Relaxed structures: Ge13C

One point defect at a time was put into Ge13C: Ge vacancy (site 2 of 7); Ge vacancy (site 5 of 7); Ge vacancy (site 6 of 7). The perfect cell has 28 atoms. Its lattice was held, and the atoms relaxed.

A neutral Ge vacancy (site 2 of 7) in Ge13C (I-4m2), 28-atom cell, relaxed in r2SCAN:
27
Lattice="-3.9042 3.9042 0 -3.9042 -3.9042 0 -1.9521 -1.9521 19.3888" pbc="T T T"
Ge -1.952 -1.913 0.073
Ge -1.952 1.913 0.073
Ge -3.904 -1.952 1.553
Ge -3.904 1.952 1.554
Ge -7.586 0 3.038
Ge -4.127 0 3.038
Ge -1.952 0 4.241
Ge -5.856 -1.921 5.677
Ge -5.856 1.921 5.677
Ge -3.904 -1.952 7.114
Ge -3.904 1.952 7.115
Ge -3.938 -3.904 8.603
Ge -3.871 0 8.603
C -5.856 0 9.639
C -1.952 0 9.646
Ge -5.858 -1.944 10.687
Ge -5.855 1.944 10.687
Ge -3.904 -1.952 12.148
Ge -7.808 -1.952 12.154
Ge -3.904 -3.901 13.6
Ge -3.905 -0.004 13.6
Ge -5.856 -3.904 15.067
Ge -5.856 0 15.068
Ge -5.874 -1.952 16.529
Ge -5.839 1.952 16.529
Ge -7.808 -1.952 18.024
Ge -3.904 -1.952 17.965

A neutral Ge vacancy (site 2 of 7) in Ge13C (I-4m2), 28-atom cell, relaxed in PBEsol:
27
Lattice="-3.9015 3.9015 0 -3.9015 -3.9015 0 -1.9508 -1.9508 19.3836" pbc="T T T"
Ge -1.951 -1.89 0.14
Ge -1.951 1.89 0.14
Ge -3.902 -1.951 1.636
Ge -3.902 1.951 1.636
Ge -7.488 0 3.156
Ge -4.216 0 3.156
Ge -1.951 0 4.26
Ge -5.853 -1.806 5.579
Ge -5.852 1.806 5.579
Ge -3.902 -1.951 7.055
Ge -3.902 1.951 7.056
Ge -3.958 -3.901 8.561
Ge -3.845 -0.001 8.561
C -5.852 0 9.582
C -1.951 0 9.608
Ge -5.855 -1.939 10.621
Ge -5.85 1.939 10.621
Ge -7.803 -1.951 12.12
Ge -3.902 -1.951 12.108
Ge -3.902 -3.895 13.578
Ge -3.901 -0.007 13.578
Ge -5.852 -3.902 15.069
Ge -5.852 0 15.067
Ge -5.883 -1.95 16.549
Ge -5.822 1.95 16.549
Ge -3.902 -1.951 17.982
Ge -7.803 -1.951 18.086

A neutral Ge vacancy (site 5 of 7) in Ge13C (I-4m2), 28-atom cell, relaxed in r2SCAN:
{"group": "C222", "cell": {"a": 5.521, "b": 38.778, "c": 5.521}, "sites": [["C", "4k", 0.25, 0.25, 0.2508], ["Ge", "2d", 0, 0, 0.5], ["Ge", "4g", 0, 0.0713, 0], ["Ge", "4g", 0, 0.2229, 0], ["Ge", "4g", 0, 0.3529, 0], ["Ge", "4h", 0, 0.1482, 0.5], ["Ge", "4h", 0, 0.2771, 0.5], ["Ge", "4h", 0, 0.4287, 0.5], ["Ge", "8l", 0.2304, 0.4671, 0.7696], ["Ge", "8l", 0.246, 0.1095, 0.2541], ["Ge", "8l", 0.2482, 0.3149, 0.7518]]}

A neutral Ge vacancy (site 5 of 7) in Ge13C (I-4m2), 28-atom cell, relaxed in PBEsol:
{"group": "C222", "cell": {"a": 5.518, "b": 38.767, "c": 5.518}, "sites": [["C", "4k", 0.25, 0.25, 0.2518], ["Ge", "2d", 0, 0, 0.5], ["Ge", "4g", 0, 0.0697, 0], ["Ge", "4g", 0, 0.2233, 0], ["Ge", "4g", 0, 0.3542, 0], ["Ge", "4h", 0, 0.1482, 0.5], ["Ge", "4h", 0, 0.2768, 0.5], ["Ge", "4h", 0, 0.4303, 0.5], ["Ge", "8l", 0.217, 0.4697, 0.7831], ["Ge", "8l", 0.2428, 0.1082, 0.2573], ["Ge", "8l", 0.2465, 0.3152, 0.7535]]}

A neutral Ge vacancy (site 6 of 7) in Ge13C (I-4m2), 28-atom cell, relaxed in r2SCAN:
27
Lattice="-3.9042 3.9042 0 -3.9042 -3.9042 0 -1.9521 -1.9521 19.3888" pbc="T T T"
Ge -3.904 -1.952 1.432
Ge -3.904 1.952 1.434
Ge -3.907 -3.903 2.898
Ge -3.902 -0.001 2.898
Ge -5.856 0 4.357
Ge -1.952 0 4.362
Ge -5.864 -1.951 5.827
Ge -5.849 1.951 5.827
Ge -3.904 -1.952 7.264
Ge -3.904 1.952 7.292
Ge -3.904 -3.881 8.752
Ge -3.904 -0.023 8.752
C -5.856 -3.904 9.79
C -5.856 0 9.79
Ge -5.927 -1.952 10.795
Ge -5.786 1.952 10.795
Ge -3.904 -1.952 12.253
Ge -7.809 -0.197 13.46
Ge -3.904 0.197 13.46
Ge -5.856 -3.904 14.943
Ge -5.856 0 14.943
Ge -5.826 -1.952 16.429
Ge -1.983 -1.952 16.429
Ge -7.808 -1.952 17.873
Ge -3.904 -1.952 17.915
Ge -7.809 -3.89 19.36
Ge -7.808 -0.014 19.36

A neutral Ge vacancy (site 6 of 7) in Ge13C (I-4m2), 28-atom cell, relaxed in PBEsol:
27
Lattice="-3.9015 3.9015 0 -3.9015 -3.9015 0 -1.9508 -1.9508 19.3836" pbc="T T T"
Ge -3.902 -1.951 1.422
Ge -3.902 1.951 1.424
Ge -3.909 -3.9 2.905
Ge -3.894 -0.002 2.905
Ge -5.852 0 4.374
Ge -1.951 0 4.388
Ge -5.862 -1.947 5.868
Ge -5.842 1.947 5.868
Ge -3.902 -1.951 7.312
Ge -3.902 1.951 7.348
Ge -3.903 -3.874 8.83
Ge -3.9 -0.027 8.83
C -5.852 -3.902 9.842
C -5.852 0 9.842
Ge -5.881 -1.95 10.81
Ge -5.823 1.95 10.81
Ge -3.902 -1.951 12.328
Ge -7.803 -0.333 13.353
Ge -3.902 0.333 13.353
Ge -5.852 -3.902 14.863
Ge -5.852 0 14.863
Ge -5.793 -1.951 16.365
Ge -2.01 -1.951 16.365
Ge -7.803 -1.951 17.796
Ge -3.902 -1.951 17.897
Ge -7.804 -3.871 19.327
Ge -7.802 -0.03 19.327
